Trigonal Sc2Cu2C from first principles

Sc2Cu2C was modelled from Sc2Ag2C (R-3m) by replacing Ag by Cu.

How was it computed?
The geometry is from r2SCAN (500 eV cutoff) under symmetry constraints. Values from PBEsol follow a separate relaxation.

Computing times, on virtual CPUs of a shared AMD EPYC server
Method | k-points | One run
r2SCAN | 13×13×13 | 82 s on 1 CPU
PBEsol | 13×13×13 | 53 s on 1 CPU
r2SCAN+D3(BJ)+SOC | 13×13×13 | 1.8 min on 2 CPUs
HSE06 | 11×11×11 | 31 s on 12 CPUs
One run is the wall time to compute the 5-atom cell from scratch, at fixed geometry with those k-points, plus any analysis of its bands, orbitals and charges, which differs between methods.

A machine-learned potential finds that this structure, once disturbed, distorts and gains at least 122 meV per atom. The formation energy's elemental references include diamond-cubic C. The plasma energy is the unscreened one, from the bands' slopes on the Fermi surface, which was sampled on a fine grid of its own, and not on the k-mesh. It is not the plasmon's energy, which is shifted by transitions between bands. Among metals that have been measured, Drude fits to optical data mostly come within 10% of such values for simple and noble metals. They are up to about 40% lower for transition metals and their compounds, and lower still for strongly correlated ones. The mean over directions is a root mean square. The product ρλ of resistivity and mean free path follows from the Fermi surface alone, which was sampled on a fine grid of its own, and not on the k-mesh. It assumes one mean free path λ for all electrons, and gives neither ρ nor λ by itself. The smaller it is, the less resistivity a thin film's or wire's surfaces add. As a guide to real films it is rough: among metals that have been measured, fits to resistivity against thickness match it for some, and are larger for most, at times tenfold. The mean over directions is a harmonic one.

Where are the atoms?
data_Sc2Cu2C
_symmetry_space_group_name_H-M 'R-3m'
_symmetry_Int_Tables_number 166
_cell_length_a 3.305
_cell_length_b 3.305
_cell_length_c 24.293
_cell_angle_alpha 90
_cell_angle_beta 90
_cell_angle_gamma 120
loop_
_atom_site_label
_atom_site_fract_x
_atom_site_fract_y
_atom_site_fract_z
C1 0 0 0
Sc1 0 0 0.3843
Cu1 0 0 0.1379

What does the calculation predict?
Formation energy (eV/atom): r2SCAN gives −0.238, PBEsol gives −0.160
Volume per atom (Å³): r2SCAN gives 15.32, PBEsol gives 14.94
Drude plasma energy (mean over directions), in eV: r2SCAN gives 3.85, PBEsol gives 3.72
Resistivity times mean free path, ρλ (mean over directions), in 10⁻¹⁶ Ω m²: r2SCAN gives 17.6, PBEsol gives 16.7

It has no band gap in r2SCAN. It has none in HSE06 either.

What is known of its stability?
At 0 K, PBEsol finds no imaginary vibration at the zone centre, though the machine-learned potential PET-OMat-S finds it unstable, with imaginary vibration in a supercell of 80 atoms (down to 80i cm⁻¹).